Relaxed structures: Sr2ZnReO6

In Sr2ZnReO6, a fraction x of the Sr atoms was replaced by Pb. Every composition used one cell of 10 atoms with 2 of these sites, and the atoms and the lattice relaxed.

Sr2ZnReO6 (I4/m), spin-polarized, relaxed in r2SCAN (VASP):
{"group": "I4/m", "cell": {"a": 5.551, "c": 8.099}, "sites": [["O", "4e", 0, 0, 0.2588], ["O", "8h", 0.1978, 0.7176, 0.5], ["Re", "2b", 0, 0, 0.5], ["Sr", "4d", 0, 0.5, 0.25], ["Zn", "2a", 0, 0, 0]]}

Sr2ZnReO6 (I4/m), spin-polarized, relaxed in PBEsol (VASP):
{"group": "I4/m", "cell": {"a": 5.543, "c": 8.036}, "sites": [["O", "4e", 0, 0, 0.2592], ["O", "8h", 0.1957, 0.7141, 0.5], ["Re", "2b", 0, 0, 0.5], ["Sr", "4d", 0, 0.5, 0.25], ["Zn", "2a", 0, 0, 0]]}

SrPbZnReO6 (I-4), spin-polarized, relaxed in PBEsol (VASP):
{"group": "I-4", "cell": {"a": 5.54, "c": 8.117}, "sites": [["O", "4e", 0, 0, 0.2605], ["O", "8g", 0.1927, 0.7119, 0.4993], ["Pb", "2c", 0, 0.5, 0.25], ["Re", "2b", 0, 0, 0.5], ["Sr", "2d", 0, 0.5, 0.75], ["Zn", "2a", 0, 0, 0]]}

Pb2ZnReO6 (I4/m), spin-polarized, relaxed in PBEsol (VASP):
{"group": "I4/m", "cell": {"a": 5.539, "c": 8.185}, "sites": [["O", "4e", 0, 0, 0.2626], ["O", "8h", 0.1904, 0.7104, 0.5], ["Pb", "4d", 0, 0.5, 0.25], ["Re", "2b", 0, 0, 0.5], ["Zn", "2a", 0, 0, 0]]}
